Relaxed structures: SrCaF4

Films of SrCaF4 with (11-20) faces were cut to different thicknesses. Each has the bulk's composition, and bare surfaces. Indices refer to the conventional cell of the ordered crystal (R-3m). On the cubic axes of the simpler crystal in which Ca and Sr aren't told apart, (11-20) is of the type {110}. The in-plane lattice was held at the bulk's, and all atoms relaxed.

The (11-20) surface of SrCaF4 (R-3m), 4.0 Å film, relaxed in PBEsol (Quantum ESPRESSO):
12
Lattice="6.833 -0.0005 0 -2.2955 6.465 0 0 0 14.9824" pbc="T T F"
F 5.703 0.962 6.404
F -1.165 5.503 6.404
Sr 3.416 0 6.626
F 3.559 2.459 6.566
F 0.979 4.006 6.566
Ca -1.148 3.233 6.927
Ca 0 0 8.055
F 2.127 0.773 8.417
Sr 2.269 3.232 8.356
F 2.411 5.691 8.417
F -0.018 2.27 8.579
F 4.555 4.194 8.579

The (11-20) surface of SrCaF4 (R-3m), 5.9 Å film, relaxed in PBEsol (Quantum ESPRESSO):
18
Lattice="6.833 -0.0005 0 -2.2955 6.465 0 0 0 16.9649" pbc="T T F"
Sr 3.416 0 6.55
F 3.546 2.44 6.474
F 0.992 4.024 6.474
F 5.701 0.91 6.579
F -1.163 5.554 6.579
Ca -1.148 3.233 6.709
Ca 0 0 8.482
F 2.231 0.782 8.482
F -0.043 2.412 8.482
Sr 2.269 3.232 8.482
F 4.581 4.052 8.482
F 2.306 5.682 8.482
Ca -1.148 3.233 10.256
Sr 3.416 0 10.415
F 5.701 0.91 10.386
F -1.163 5.554 10.386
F 3.546 2.44 10.491
F 0.992 4.024 10.491

The (11-20) surface of SrCaF4 (R-3m), 7.9 Å film, relaxed in PBEsol (Quantum ESPRESSO):
24
Lattice="6.833 -0.0005 0 -2.2955 6.465 0 0 0 18.9473" pbc="T T F"
F 3.562 2.449 6.461
F 0.976 4.016 6.461
Sr 3.416 0 6.567
F 5.715 0.926 6.573
F -1.177 5.538 6.573
Ca -1.148 3.233 6.813
Ca 0 0 8.369
Sr 2.269 3.232 8.378
F 2.224 0.788 8.461
F 2.313 5.676 8.461
F -0.046 2.415 8.578
F 4.583 4.049 8.578
F 5.731 0.817 10.369
F -1.194 5.648 10.369
F 3.461 2.444 10.486
F 1.077 4.021 10.486
Sr 3.416 0 10.569
Ca -1.148 3.233 10.579
Ca 0 0 12.135
F -0.03 2.306 12.375
Sr 2.269 3.232 12.38
F 4.567 4.159 12.375
F 2.124 0.783 12.487
F 2.414 5.681 12.487
